Relaxed structures: Y4P3Se

In Y4P3Se, every Y atom was replaced by Sc or La. Each began in the structure of Y4P3Se, and the atoms and the lattice relaxed within its symmetry.

Y4P3Se (I4/mmm), relaxed in optB86b-vdW (VASP):
{"group": "I4/mmm", "cell": {"a": 5.658, "c": 11.322}, "sites": [["P", "2a", 0, 0, 0], ["P", "4d", 0, 0.5, 0.25], ["Se", "2b", 0, 0, 0.5], ["Y", "4c", 0, 0.5, 0], ["Y", "4e", 0, 0, 0.243]]}

Y4P3Se (I4/mmm), relaxed in GAM (VASP):
{"group": "I4/mmm", "cell": {"a": 5.697, "c": 11.393}, "sites": [["P", "2a", 0, 0, 0], ["P", "4d", 0, 0.5, 0.25], ["Se", "2b", 0, 0, 0.5], ["Y", "4c", 0, 0.5, 0], ["Y", "4e", 0, 0, 0.2409]]}

Y4P3Se (I4/mmm), relaxed in LAK (VASP):
{"group": "I4/mmm", "cell": {"a": 5.743, "c": 11.496}, "sites": [["P", "2a", 0, 0, 0], ["P", "4d", 0, 0.5, 0.25], ["Se", "2b", 0, 0, 0.5], ["Y", "4c", 0, 0.5, 0], ["Y", "4e", 0, 0, 0.2416]]}

Sc4P3Se (I4/mmm), relaxed in PBEsol (our DFT code):
{"group": "I4/mmm", "cell": {"a": 5.282, "c": 10.571}, "sites": [["P", "2a", 0, 0, 0], ["P", "4d", 0, 0.5, 0.25], ["Sc", "4c", 0, 0.5, 0], ["Sc", "4e", 0, 0, 0.2428], ["Se", "2b", 0, 0, 0.5]]}

Sc4P3Se (I4/mmm), relaxed in optB86b-vdW (VASP):
{"group": "I4/mmm", "cell": {"a": 5.321, "c": 10.648}, "sites": [["P", "2a", 0, 0, 0], ["P", "4d", 0, 0.5, 0.25], ["Sc", "4c", 0, 0.5, 0], ["Sc", "4e", 0, 0, 0.2424], ["Se", "2b", 0, 0, 0.5]]}

Sc4P3Se (I4/mmm), relaxed in GAM (VASP):
{"group": "I4/mmm", "cell": {"a": 5.345, "c": 10.693}, "sites": [["P", "2a", 0, 0, 0], ["P", "4d", 0, 0.5, 0.25], ["Sc", "4c", 0, 0.5, 0], ["Sc", "4e", 0, 0, 0.2399], ["Se", "2b", 0, 0, 0.5]]}

Sc4P3Se (I4/mmm), relaxed in LAK (VASP):
{"group": "I4/mmm", "cell": {"a": 5.393, "c": 10.787}, "sites": [["P", "2a", 0, 0, 0], ["P", "4d", 0, 0.5, 0.25], ["Sc", "4c", 0, 0.5, 0], ["Sc", "4e", 0, 0, 0.2415], ["Se", "2b", 0, 0, 0.5]]}

La4P3Se (I4/mmm), relaxed in PBEsol (our DFT code):
{"group": "I4/mmm", "cell": {"a": 5.986, "c": 11.974}, "sites": [["La", "4c", 0, 0.5, 0], ["La", "4e", 0, 0, 0.2444], ["P", "2a", 0, 0, 0], ["P", "4d", 0, 0.5, 0.25], ["Se", "2b", 0, 0, 0.5]]}

La4P3Se (I4/mmm), relaxed in optB86b-vdW (VASP):
{"group": "I4/mmm", "cell": {"a": 6.026, "c": 12.052}, "sites": [["La", "4c", 0, 0.5, 0], ["La", "4e", 0, 0, 0.2441], ["P", "2a", 0, 0, 0], ["P", "4d", 0, 0.5, 0.25], ["Se", "2b", 0, 0, 0.5]]}

La4P3Se (I4/mmm), relaxed in GAM (VASP):
{"group": "I4/mmm", "cell": {"a": 6.115, "c": 12.213}, "sites": [["La", "4c", 0, 0.5, 0], ["La", "4e", 0, 0, 0.2422], ["P", "2a", 0, 0, 0], ["P", "4d", 0, 0.5, 0.25], ["Se", "2b", 0, 0, 0.5]]}

La4P3Se (I4/mmm), relaxed in LAK (VASP):
{"group": "I4/mmm", "cell": {"a": 6.137, "c": 12.271}, "sites": [["La", "4c", 0, 0.5, 0], ["La", "4e", 0, 0, 0.2425], ["P", "2a", 0, 0, 0], ["P", "4d", 0, 0.5, 0.25], ["Se", "2b", 0, 0, 0.5]]}

La4P3Se (I4/mmm), held on the lattice of Y4P3Se, relaxed in r2SCAN (our DFT code):
{"group": "I4/mmm", "cell": {"a": 5.695, "c": 11.397}, "sites": [["La", "4c", 0, 0.5, 0], ["La", "4e", 0, 0, 0.2457], ["P", "2a", 0, 0, 0], ["P", "4d", 0, 0.5, 0.25], ["Se", "2b", 0, 0, 0.5]]}

La4P3Se (I4/mmm), held on the lattice of Y4P3Se, relaxed in PBEsol (our DFT code):
{"group": "I4/mmm", "cell": {"a": 5.622, "c": 11.25}, "sites": [["La", "4c", 0, 0.5, 0], ["La", "4e", 0, 0, 0.2463], ["P", "2a", 0, 0, 0], ["P", "4d", 0, 0.5, 0.25], ["Se", "2b", 0, 0, 0.5]]}

La4P3Se (I4/mmm), held on the lattice of Y4P3Se, relaxed in optB86b-vdW (VASP):
{"group": "I4/mmm", "cell": {"a": 5.658, "c": 11.322}, "sites": [["La", "4c", 0, 0.5, 0], ["La", "4e", 0, 0, 0.246], ["P", "2a", 0, 0, 0], ["P", "4d", 0, 0.5, 0.25], ["Se", "2b", 0, 0, 0.5]]}

La4P3Se (I4/mmm), held on the lattice of Y4P3Se, relaxed in GAM (VASP):
{"group": "I4/mmm", "cell": {"a": 5.697, "c": 11.393}, "sites": [["La", "4c", 0, 0.5, 0], ["La", "4e", 0, 0, 0.2444], ["P", "2a", 0, 0, 0], ["P", "4d", 0, 0.5, 0.25], ["Se", "2b", 0, 0, 0.5]]}

La4P3Se (I4/mmm), held on the lattice of Y4P3Se, relaxed in LAK (VASP):
{"group": "I4/mmm", "cell": {"a": 5.744, "c": 11.497}, "sites": [["La", "4c", 0, 0.5, 0], ["La", "4e", 0, 0, 0.2448], ["P", "2a", 0, 0, 0], ["P", "4d", 0, 0.5, 0.25], ["Se", "2b", 0, 0, 0.5]]}
